Computed properties of Na4Au2PAs (Amm2)

Na4Au2PAs was derived from Na4Ag2PSb (Amm2) by replacing Ag by Au, then replacing Sb by As.

How was it computed?
The geometry is from HSE06 (our DFT code, 420 eV cutoff) under symmetry constraints. Values from r2SCAN (our DFT code), PBEsol+D3(BJ)-ATM+SOC (our DFT code) and the machine-learned potential PET-OMat-S follow a separate relaxation.

Computing times, on virtual CPUs of a shared AMD EPYC server
Method | k-points | One run
HSE06 (our DFT code) | 5×5×5 | 2.1 min on 2 CPUs
r2SCAN (our DFT code) | 5×5×5 | 70 s on 1 CPU
PBEsol+D3(BJ)-ATM+SOC (our DFT code) | 5×5×5 | 83 s on 1 CPU
HISS (our DFT code) | 3×3×3 | 77 s on 1 CPU
G0W0@r2SCAN (VASP) | 3×4×4 | not given
evGW0@r2SCAN (VASP) | 2×2×2 | not given
PET-OMat-S | n/a | under 1 s on 1 CPU
One run is the wall time to compute the 8-atom cell from scratch, at fixed geometry with those k-points, plus any analysis of its bands, orbitals and charges, which differs between methods. Semilocal runs correct the energies, forces and stresses of HISS (our DFT code) for a coarse k-mesh, and a single run's time leaves them out.

The formation energy's elemental references include orthorhombic P.

Where are the atoms?
The crystal is orthorhombic (Amm2). Its primitive cell in POSCAR format:
Na4Au2PAs
1.0
5.8379 0 0
0 4.3904 3.483
0 -4.3904 3.483
Na P Au As
4 1 2 1
Direct
0 0.1839 0.8255
0 0.8255 0.1839
0.5 0.4794 0.1209
0.5 0.1209 0.4794
0.5 0.9349 0.9349
0.2505 0.6628 0.6628
0.7495 0.6628 0.6628
0 0.3701 0.3701

What does the calculation predict?
Property | HSE06 | r2SCAN | PBEsol+D3(BJ)-ATM+SOC | PET-OMat-S
Band gap (eV) | 0.78 | 0.55 | 0.00 | n/a
Formation energy (eV/atom) | −0.524 | −0.579 | −0.456 | −0.501
Volume per atom (Å³) | 22.32 | 21.93 | 20.28 | 22.77
Bulk modulus (GPa) | n/a | n/a | n/a | 28
Harmonic-mean hole mass (m_e) | n/a | 0.44 | n/a | n/a
Shear modulus (GPa) | n/a | n/a | n/a | 10

In HSE06 the gap is nearly direct. The self-consistent evGW0@r2SCAN in the program VASP gives a band gap of 0.66 eV. SCAN+rVV10 in the program VASP has no result, as its relaxation didn't settle in 14 steps.

What is known of its stability?
At 0 K, HSE06 finds no imaginary vibration at the zone centre.